Ni2Cu3Al2 (R3m)

The starting structure is that of Al (Fm-3m), with 3/7 of the Al replaced by Cu and 2/7 of the Al replaced by Ni in one ordered arrangement.

Method
Quantum ESPRESSO relaxed the cell in PBEsol, with GBRV 1.5 ultrasoft PBEsol pseudopotentials, cutoffs of 45 Ry for the orbitals and 360 Ry for the density, and Gaussian smearing of 0.1 eV. A copy was also relaxed with the machine-learned potential PET-OMat-S.

Computing times, on virtual CPUs of a shared server
Method | k-points | One run
PBEsol (Quantum ESPRESSO) | 16×16×16 | 9 min on 16 CPUs
PET-OMat-S | n/a | under 1 s on 1 CPU
One run is the wall time to compute the 7-atom cell from scratch, at fixed geometry with those k-points, plus any analysis of its bands, orbitals and charges, which differs between methods.

The properties listed below are for a state with no moment on Ni. The density of states is a broadened average over interpolated bands, and can be 20% or more from the value at the Fermi level itself. The k-mesh alone can make changes of about 3% in the density of states, so its trend here is hardly resolved.

Properties
Property | Method and value
Formation energy (eV/atom) | PBEsol gives −0.115, PET-OMat-S gives −0.125
Volume per atom (Å³) | PBEsol gives 11.91, PET-OMat-S gives 12.36
Bulk modulus (GPa) | PET-OMat-S gives 134
Density of states at E_F (states/eV per atom) | PBEsol gives 0.48

It has no band gap in PBEsol. The force field EAM disagrees on the bulk modulus, giving 72 GPa.

Stability
At 0 K, PET-OMat-S finds no imaginary vibration at the zone centre.

Structure
data_Ni2Cu3Al2
_symmetry_space_group_name_H-M 'R3m'
_symmetry_Int_Tables_number 160
_cell_length_a 2.629
_cell_length_b 2.629
_cell_length_c 41.777
_cell_angle_alpha 90
_cell_angle_beta 90
_cell_angle_gamma 120
loop_
_atom_site_label
_atom_site_fract_x
_atom_site_fract_y
_atom_site_fract_z
Al1 0 0 0.43
Al2 0 0 0.5729
Ni1 0 0 0.1422
Ni2 0 0 0.285
Cu1 0 0 0.9991
Cu2 0 0 0.7139
Cu3 0 0 0.8568